PtAg2Ir3 (P4mm)

This crystal was derived from PtAg2Cu3 (Pmm2; itself made from Ag by substitution) by replacing Cu by Ir.

Method
Structure relaxed by LDA in the program VASP. Relaxed separately: the machine-learned potential PET-OMat-S.

Computing times, on virtual CPUs of a shared server
Method | k-points | One run
LDA (VASP) | 14×14×4 | 3.4 min on 1 CPU
PET-OMat-S | n/a | under 1 s on 1 CPU
One run is the wall time to compute the 6-atom cell from scratch, at fixed geometry with those k-points, plus any analysis of its bands, orbitals and charges, which differs between methods.

The density of states is a broadened average over interpolated bands, and can be 20% or more from the value at the Fermi level itself.

Properties
Formation energy (eV/atom): LDA gives 0.076, PET-OMat-S gives 0.071
Volume per atom (Å³): LDA gives 14.75, PET-OMat-S gives 15.65
Bulk modulus (GPa): PET-OMat-S gives 192
Density of states at E_F (states/eV per atom): LDA gives 0.74

It has no band gap in LDA, and the states at the Fermi level are mainly Ir d.

Stability
At 0 K, PET-OMat-S finds no imaginary vibration in a supercell of 24 atoms. In LDA it is unstable against its elements.

Structure
The crystal is tetragonal (P4mm). Its primitive cell in fractional coordinates:
a, b, c = 2.73, 2.73, 11.874 Å; α, β, γ = 90°, 90°, 90°
Ir 0 0 0.3474
Ir 0.5 0.5 0.5017
Ir 0 0 0.659
Ag 0 0 0.9969
Ag 0.5 0.5 0.173
Pt 0.5 0.5 0.8221